Relaxed structures: CuTaS3

A uniaxial stress strained CuTaS3 along [001]. Positive strain is tensile. The atoms and the rest of the lattice relaxed, so that the only stress is the imposed one.

CuTaS3 (Pnma), -0.75% uniaxial strain along [001], relaxed in PBEsol (VASP):
{"group": "Pnma", "cell": {"a": 9.413, "b": 3.47, "c": 11.601}, "sites": [["Cu", "4c", 0.2236, 0.25, 0.2889], ["S", "4c", 0.0767, 0.75, 0.3284], ["S", "4c", 0.0829, 0.75, 0.9027], ["S", "4c", 0.2191, 0.75, 0.5997], ["Ta", "4c", 0.1065, 0.75, 0.1318]]}

CuTaS3 (Pnma), -1.5% uniaxial strain along [001], relaxed in PBEsol (VASP):
{"group": "Pnma", "cell": {"a": 9.447, "b": 3.471, "c": 11.513}, "sites": [["Cu", "4c", 0.2217, 0.25, 0.2906], ["S", "4c", 0.0754, 0.75, 0.3307], ["S", "4c", 0.0831, 0.75, 0.9023], ["S", "4c", 0.2209, 0.75, 0.6003], ["Ta", "4c", 0.1056, 0.75, 0.1326]]}

CuTaS3 (Pnma), -2.25% uniaxial strain along [001], relaxed in PBEsol (VASP):
{"group": "Pnma", "cell": {"a": 9.482, "b": 3.472, "c": 11.426}, "sites": [["Cu", "4c", 0.2195, 0.25, 0.2927], ["S", "4c", 0.0738, 0.75, 0.3332], ["S", "4c", 0.0835, 0.75, 0.902], ["S", "4c", 0.2228, 0.75, 0.6011], ["Ta", "4c", 0.1043, 0.75, 0.1335]]}

CuTaS3 (Pnma), -2.25% uniaxial strain along [001], other dimensions held, relaxed in PBEsol (VASP):
{"group": "Pnma", "cell": {"a": 9.384, "b": 3.47, "c": 11.426}, "sites": [["Cu", "4c", 0.2187, 0.25, 0.2925], ["S", "4c", 0.0722, 0.75, 0.3328], ["S", "4c", 0.0842, 0.75, 0.9027], ["S", "4c", 0.2202, 0.75, 0.6015], ["Ta", "4c", 0.105, 0.75, 0.1332]]}
